Relaxed structures: H5NCl2

Shear strain was applied to H5NCl2 between [010] and [001]. The strain is the decrease of the right angle between them, in hundredths of a radian. Indices refer to the conventional cell of the ordered crystal (Imm2). Only the atoms relaxed in the strained cells.

H5NCl2 (Imm2), relaxed in rev-vdW-DF2 (VASP):
{"group": "Imm2", "cell": {"a": 5.475, "b": 5.881, "c": 6.804}, "sites": [["Cl", "2a", 0, 0, 0.237], ["Cl", "2a", 0, 0, 0.7564], ["H", "2a", 0, 0, 0.9565], ["H", "4c", 0.1556, 0.5, 0.9142], ["H", "4d", 0, 0.3562, 0.0915], ["N", "2b", 0, 0.5, 0.0027]]}

H5NCl2 (Imm2), relaxed in r2SCAN+D3(BJ) (VASP):
{"group": "Imm2", "cell": {"a": 5.448, "b": 5.841, "c": 6.763}, "sites": [["Cl", "2a", 0, 0, 0.2427], ["Cl", "2a", 0, 0, 0.7634], ["H", "2a", 0, 0, 0.0428], ["H", "4c", 0.1549, 0.5, 0.0857], ["H", "4d", 0, 0.3566, 0.9091], ["N", "2b", 0, 0.5, 0.9976]]}

H5NCl2 (Imm2), relaxed in LDA (SIESTA):
{"group": "Imm2", "cell": {"a": 5.343, "b": 5.624, "c": 6.441}, "sites": [["Cl", "2a", 0, 0, 0.2405], ["Cl", "2a", 0, 0, 0.7463], ["H", "2a", 0, 0, 0.9651], ["H", "4c", 0.1631, 0.5, 0.9068], ["H", "4d", 0, 0.3469, 0.0983], ["N", "2b", 0, 0.5, 0.0019]]}

H5NCl2 (Imm2), +1.8% shear strain between [010] and [001], relaxed in HSE06+D3 (VASP):
{"group": "Cm", "cell": {"a": 8.994, "b": 5.467, "c": 5.944, "beta": 130.32}, "sites": [["Cl", "2a", 0.2384, 0, 0.7368], ["Cl", "2a", 0.263, 0.5, 0.2651], ["H", "2a", 0.0433, 0, 0.543], ["H", "2a", 0.4108, 0.5, 0.0542], ["H", "2a", 0.4119, 0.5, 0.7739], ["H", "4b", 0.0852, 0.1541, 0.0852], ["N", "2a", 0.4984, 0.5, 0.9996]]}

H5NCl2 (Imm2), +1.8% shear strain between [010] and [001], relaxed in rev-vdW-DF2 (VASP):
{"group": "Cm", "cell": {"a": 8.914, "b": 5.475, "c": 5.882, "beta": 130.25}, "sites": [["Cl", "2a", 0.2436, 0, 0.7417], ["Cl", "2a", 0.2629, 0.5, 0.2661], ["H", "2a", 0.0435, 0, 0.5432], ["H", "2a", 0.408, 0.5, 0.0543], ["H", "2a", 0.4091, 0.5, 0.7678], ["H", "4b", 0.0858, 0.1556, 0.0857], ["N", "2a", 0.4974, 0.5, 0.9984]]}

H5NCl2 (Imm2), +1.8% shear strain between [010] and [001], relaxed in r2SCAN+D3(BJ) (VASP):
{"group": "Cm", "cell": {"a": 8.857, "b": 5.449, "c": 5.842, "beta": 130.23}, "sites": [["Cl", "2a", 0.2427, 0, 0.7412], ["Cl", "2a", 0.2634, 0.5, 0.2664], ["H", "2a", 0.0428, 0, 0.5426], ["H", "2a", 0.4086, 0.5, 0.0544], ["H", "2a", 0.4097, 0.5, 0.7687], ["H", "4b", 0.0857, 0.1548, 0.0855], ["N", "2a", 0.4976, 0.5, 0.9986]]}

H5NCl2 (Imm2), +1.8% shear strain between [010] and [001], relaxed in LDA (SIESTA):
{"group": "Cm", "cell": {"a": 8.473, "b": 5.344, "c": 5.625, "beta": 130.55}, "sites": [["Cl", "2a", 0.2538, 0, 0.751], ["Cl", "2a", 0.2593, 0.5, 0.2638], ["H", "2a", 0.0349, 0, 0.5346], ["H", "2a", 0.4009, 0.5, 0.0563], ["H", "2a", 0.4024, 0.5, 0.7517], ["H", "4b", 0.0933, 0.1631, 0.0933], ["N", "2a", 0.4981, 0.5, 0.999]]}

H5NCl2 (Imm2), +3.6% shear strain between [010] and [001], relaxed in HSE06+D3 (VASP):
{"group": "Cm", "cell": {"a": 8.913, "b": 5.467, "c": 5.944, "beta": 129.73}, "sites": [["Cl", "2a", 0.2384, 0, 0.7346], ["Cl", "2a", 0.2628, 0.5, 0.2658], ["H", "2a", 0.0433, 0, 0.5417], ["H", "2a", 0.4103, 0.5, 0.0556], ["H", "2a", 0.4124, 0.5, 0.7763], ["H", "4b", 0.0853, 0.1541, 0.0844], ["N", "2a", 0.4984, 0.5, 0]]}

H5NCl2 (Imm2), +3.6% shear strain between [010] and [001], relaxed in rev-vdW-DF2 (VASP):
{"group": "Cm", "cell": {"a": 8.834, "b": 5.475, "c": 5.882, "beta": 129.66}, "sites": [["Cl", "2a", 0.2437, 0, 0.7394], ["Cl", "2a", 0.2628, 0.5, 0.2681], ["H", "2a", 0.0436, 0, 0.5422], ["H", "2a", 0.4074, 0.5, 0.0554], ["H", "2a", 0.4096, 0.5, 0.7699], ["H", "4b", 0.0858, 0.1556, 0.0847], ["N", "2a", 0.4973, 0.5, 0.9985]]}

H5NCl2 (Imm2), +3.6% shear strain between [010] and [001], relaxed in r2SCAN+D3(BJ) (VASP):
{"group": "Cm", "cell": {"a": 8.777, "b": 5.449, "c": 5.842, "beta": 129.63}, "sites": [["Cl", "2a", 0.2428, 0, 0.7385], ["Cl", "2a", 0.2632, 0.5, 0.2687], ["H", "2a", 0.0429, 0, 0.5416], ["H", "2a", 0.408, 0.5, 0.0555], ["H", "2a", 0.4102, 0.5, 0.7709], ["H", "4b", 0.0857, 0.1548, 0.0845], ["N", "2a", 0.4976, 0.5, 0.9988]]}

H5NCl2 (Imm2), +3.6% shear strain between [010] and [001], relaxed in LDA (SIESTA):
{"group": "Cm", "cell": {"a": 8.397, "b": 5.344, "c": 5.625, "beta": 129.96}, "sites": [["Cl", "2a", 0.2539, 0, 0.7473], ["Cl", "2a", 0.2592, 0.5, 0.267], ["H", "2a", 0.0349, 0, 0.5335], ["H", "2a", 0.4001, 0.5, 0.0571], ["H", "2a", 0.4032, 0.5, 0.7539], ["H", "4b", 0.0933, 0.1631, 0.0925], ["N", "2a", 0.4981, 0.5, 0.9991]]}

H5NCl2 (Imm2), +5.4% shear strain between [010] and [001], relaxed in HSE06+D3 (VASP):
{"group": "Cm", "cell": {"a": 8.833, "b": 5.467, "c": 5.945, "beta": 129.14}, "sites": [["Cl", "2a", 0.2384, 0, 0.7319], ["Cl", "2a", 0.2625, 0.5, 0.2668], ["H", "2a", 0.0433, 0, 0.5404], ["H", "2a", 0.4098, 0.5, 0.057], ["H", "2a", 0.413, 0.5, 0.7788], ["H", "4b", 0.0853, 0.1541, 0.0838], ["N", "2a", 0.4985, 0.5, 0.0005]]}

H5NCl2 (Imm2), +5.4% shear strain between [010] and [001], relaxed in rev-vdW-DF2 (VASP):
{"group": "Cm", "cell": {"a": 8.754, "b": 5.475, "c": 5.883, "beta": 129.06}, "sites": [["Cl", "2a", 0.2437, 0, 0.7372], ["Cl", "2a", 0.2626, 0.5, 0.27], ["H", "2a", 0.0435, 0, 0.5411], ["H", "2a", 0.4069, 0.5, 0.0565], ["H", "2a", 0.4102, 0.5, 0.7721], ["H", "4b", 0.0859, 0.1556, 0.0837], ["N", "2a", 0.4974, 0.5, 0.9987]]}

H5NCl2 (Imm2), +5.4% shear strain between [010] and [001], relaxed in r2SCAN+D3(BJ) (VASP):
{"group": "Cm", "cell": {"a": 8.698, "b": 5.449, "c": 5.844, "beta": 129.04}, "sites": [["Cl", "2a", 0.2428, 0, 0.7365], ["Cl", "2a", 0.263, 0.5, 0.2705], ["H", "2a", 0.0429, 0, 0.5406], ["H", "2a", 0.4074, 0.5, 0.0566], ["H", "2a", 0.4108, 0.5, 0.7729], ["H", "4b", 0.0858, 0.1548, 0.0835], ["N", "2a", 0.4977, 0.5, 0.9989]]}

H5NCl2 (Imm2), +5.4% shear strain between [010] and [001], relaxed in LDA (SIESTA):
{"group": "Cm", "cell": {"a": 8.321, "b": 5.344, "c": 5.627, "beta": 129.38}, "sites": [["Cl", "2a", 0.2539, 0, 0.7437], ["Cl", "2a", 0.2589, 0.5, 0.2702], ["H", "2a", 0.0348, 0, 0.5323], ["H", "2a", 0.3995, 0.5, 0.0579], ["H", "2a", 0.4039, 0.5, 0.7561], ["H", "4b", 0.0934, 0.1631, 0.0917], ["N", "2a", 0.4982, 0.5, 0.9992]]}
